Relaxed structures: InAl4PAs4

In InAl4PAs4, every In atom was replaced by Ga or Sb. Each began in the structure of InAl4PAs4, and the atoms and the lattice relaxed within its symmetry.

InAl4PAs4 (R3m), relaxed in r2SCAN (VASP):
{"group": "R3m", "cell": {"a": 4.041, "c": 49.638}, "sites": [["Al", "3a", 0, 0, 0.1985], ["Al", "3a", 0, 0, 0.4037], ["Al", "3a", 0, 0, 0.5976], ["Al", "3a", 0, 0, 0.7994], ["As", "3a", 0, 0, 0.0543], ["As", "3a", 0, 0, 0.2481], ["As", "3a", 0, 0, 0.6467], ["As", "3a", 0, 0, 0.8489], ["In", "3a", 0, 0, 0.0013], ["P", "3a", 0, 0, 0.4516]]}

InAl4PAs4 (R3m), relaxed in PBEsol (VASP):
{"group": "R3m", "cell": {"a": 4.042, "c": 49.599}, "sites": [["Al", "3a", 0, 0, 0.1985], ["Al", "3a", 0, 0, 0.4037], ["Al", "3a", 0, 0, 0.5977], ["Al", "3a", 0, 0, 0.7992], ["As", "3a", 0, 0, 0.0542], ["As", "3a", 0, 0, 0.2481], ["As", "3a", 0, 0, 0.6469], ["As", "3a", 0, 0, 0.8488], ["In", "3a", 0, 0, 0.0013], ["P", "3a", 0, 0, 0.4516]]}

InAl4PAs4 (R3m), relaxed in SCAN (VASP):
{"group": "R3m", "cell": {"a": 4.035, "c": 49.568}, "sites": [["Al", "3a", 0, 0, 0.1986], ["Al", "3a", 0, 0, 0.4038], ["Al", "3a", 0, 0, 0.5976], ["Al", "3a", 0, 0, 0.7993], ["As", "3a", 0, 0, 0.0542], ["As", "3a", 0, 0, 0.2481], ["As", "3a", 0, 0, 0.6468], ["As", "3a", 0, 0, 0.8489], ["In", "3a", 0, 0, 0.0012], ["P", "3a", 0, 0, 0.4517]]}

InAl4PAs4 (R3m), relaxed in LDA (SIESTA):
{"group": "R3m", "cell": {"a": 4.026, "c": 49.378}, "sites": [["Al", "3a", 0, 0, 0.2008], ["Al", "3a", 0, 0, 0.4023], ["Al", "3a", 0, 0, 0.5964], ["Al", "3a", 0, 0, 0.8015], ["As", "3a", 0, 0, 0.1512], ["As", "3a", 0, 0, 0.3531], ["As", "3a", 0, 0, 0.7519], ["As", "3a", 0, 0, 0.9458], ["In", "3a", 0, 0, 0.9986], ["P", "3a", 0, 0, 0.5485]]}

GaAl4PAs4 (R3m), relaxed in r2SCAN (VASP):
{"group": "R3m", "cell": {"a": 3.984, "c": 48.782}, "sites": [["Al", "3a", 0, 0, 0.2015], ["Al", "3a", 0, 0, 0.4], ["Al", "3a", 0, 0, 0.5986], ["Al", "3a", 0, 0, 0.8007], ["As", "3a", 0, 0, 0.1511], ["As", "3a", 0, 0, 0.3497], ["As", "3a", 0, 0, 0.7503], ["As", "3a", 0, 0, 0.9489], ["Ga", "3a", 0, 0, 0.9992], ["P", "3a", 0, 0, 0.55]]}

GaAl4PAs4 (R3m), relaxed in PBEsol (VASP):
{"group": "R3m", "cell": {"a": 3.985, "c": 48.793}, "sites": [["Al", "3a", 0, 0, 0.2016], ["Al", "3a", 0, 0, 0.3999], ["Al", "3a", 0, 0, 0.5986], ["Al", "3a", 0, 0, 0.8007], ["As", "3a", 0, 0, 0.1512], ["As", "3a", 0, 0, 0.3496], ["As", "3a", 0, 0, 0.7503], ["As", "3a", 0, 0, 0.949], ["Ga", "3a", 0, 0, 0.9992], ["P", "3a", 0, 0, 0.5499]]}

GaAl4PAs4 (R3m), relaxed in SCAN (VASP):
{"group": "R3m", "cell": {"a": 3.98, "c": 48.737}, "sites": [["Al", "3a", 0, 0, 0.1992], ["Al", "3a", 0, 0, 0.4014], ["Al", "3a", 0, 0, 0.6], ["Al", "3a", 0, 0, 0.7985], ["As", "3a", 0, 0, 0.0511], ["As", "3a", 0, 0, 0.2496], ["As", "3a", 0, 0, 0.6503], ["As", "3a", 0, 0, 0.8488], ["Ga", "3a", 0, 0, 0.0008], ["P", "3a", 0, 0, 0.4502]]}

GaAl4PAs4 (R3m), relaxed in LDA (SIESTA):
{"group": "R3m", "cell": {"a": 3.969, "c": 48.596}, "sites": [["Al", "3a", 0, 0, 0.1993], ["Al", "3a", 0, 0, 0.4014], ["Al", "3a", 0, 0, 0.6], ["Al", "3a", 0, 0, 0.7984], ["As", "3a", 0, 0, 0.0511], ["As", "3a", 0, 0, 0.2497], ["As", "3a", 0, 0, 0.6504], ["As", "3a", 0, 0, 0.8488], ["Ga", "3a", 0, 0, 0.0009], ["P", "3a", 0, 0, 0.4501]]}

SbAl4PAs4 (R3m), unstable to distortion according to a learned potential, relaxed in PBEsol (VASP):
{"group": "R3m", "cell": {"a": 3.988, "c": 52.436}, "sites": [["Al", "3a", 0, 0, 0.1972], ["Al", "3a", 0, 0, 0.4087], ["Al", "3a", 0, 0, 0.5933], ["Al", "3a", 0, 0, 0.8009], ["As", "3a", 0, 0, 0.0597], ["As", "3a", 0, 0, 0.2447], ["As", "3a", 0, 0, 0.6408], ["As", "3a", 0, 0, 0.8484], ["P", "3a", 0, 0, 0.4544], ["Sb", "3a", 0, 0, 0.002]]}

SbAl4PAs4 (R3m), unstable to distortion according to a learned potential, relaxed in SCAN (VASP):
{"group": "R3m", "cell": {"a": 3.99, "c": 52.416}, "sites": [["Al", "3a", 0, 0, 0.1991], ["Al", "3a", 0, 0, 0.4067], ["Al", "3a", 0, 0, 0.5915], ["Al", "3a", 0, 0, 0.8027], ["As", "3a", 0, 0, 0.1515], ["As", "3a", 0, 0, 0.3593], ["As", "3a", 0, 0, 0.7552], ["As", "3a", 0, 0, 0.9401], ["P", "3a", 0, 0, 0.5457], ["Sb", "3a", 0, 0, 0.9983]]}

SbAl4PAs4 (R3m), unstable to distortion according to a learned potential, relaxed in LDA (SIESTA):
{"group": "R3m", "cell": {"a": 3.974, "c": 52.253}, "sites": [["Al", "3a", 0, 0, 0.199], ["Al", "3a", 0, 0, 0.4068], ["Al", "3a", 0, 0, 0.5913], ["Al", "3a", 0, 0, 0.8028], ["As", "3a", 0, 0, 0.1517], ["As", "3a", 0, 0, 0.3594], ["As", "3a", 0, 0, 0.7554], ["As", "3a", 0, 0, 0.9402], ["P", "3a", 0, 0, 0.5457], ["Sb", "3a", 0, 0, 0.9977]]}

GaAl4PAs4 (R3m), held on the lattice of InAl4PAs4, relaxed in r2SCAN (VASP):
{"group": "R3m", "cell": {"a": 4.042, "c": 49.632}, "sites": [["Al", "3a", 0, 0, 0.1993], ["Al", "3a", 0, 0, 0.4014], ["Al", "3a", 0, 0, 0.6], ["Al", "3a", 0, 0, 0.7986], ["As", "3a", 0, 0, 0.0511], ["As", "3a", 0, 0, 0.2496], ["As", "3a", 0, 0, 0.6503], ["As", "3a", 0, 0, 0.8489], ["Ga", "3a", 0, 0, 0.0008], ["P", "3a", 0, 0, 0.45]]}

GaAl4PAs4 (R3m), held on the lattice of InAl4PAs4, relaxed in PBEsol (VASP):
{"group": "R3m", "cell": {"a": 4.042, "c": 49.589}, "sites": [["Al", "3a", 0, 0, 0.2016], ["Al", "3a", 0, 0, 0.3999], ["Al", "3a", 0, 0, 0.5986], ["Al", "3a", 0, 0, 0.8007], ["As", "3a", 0, 0, 0.1512], ["As", "3a", 0, 0, 0.3496], ["As", "3a", 0, 0, 0.7504], ["As", "3a", 0, 0, 0.9489], ["Ga", "3a", 0, 0, 0.9991], ["P", "3a", 0, 0, 0.55]]}

GaAl4PAs4 (R3m), held on the lattice of InAl4PAs4, relaxed in SCAN (VASP):
{"group": "R3m", "cell": {"a": 4.035, "c": 49.557}, "sites": [["Al", "3a", 0, 0, 0.2014], ["Al", "3a", 0, 0, 0.4], ["Al", "3a", 0, 0, 0.5986], ["Al", "3a", 0, 0, 0.8007], ["As", "3a", 0, 0, 0.1511], ["As", "3a", 0, 0, 0.3498], ["As", "3a", 0, 0, 0.7504], ["As", "3a", 0, 0, 0.9489], ["Ga", "3a", 0, 0, 0.9992], ["P", "3a", 0, 0, 0.5499]]}

GaAl4PAs4 (R3m), held on the lattice of InAl4PAs4, relaxed in LDA (SIESTA):
{"group": "R3m", "cell": {"a": 4.026, "c": 49.369}, "sites": [["Al", "3a", 0, 0, 0.2015], ["Al", "3a", 0, 0, 0.4], ["Al", "3a", 0, 0, 0.5986], ["Al", "3a", 0, 0, 0.8007], ["As", "3a", 0, 0, 0.1511], ["As", "3a", 0, 0, 0.3496], ["As", "3a", 0, 0, 0.7503], ["As", "3a", 0, 0, 0.9489], ["Ga", "3a", 0, 0, 0.9991], ["P", "3a", 0, 0, 0.55]]}
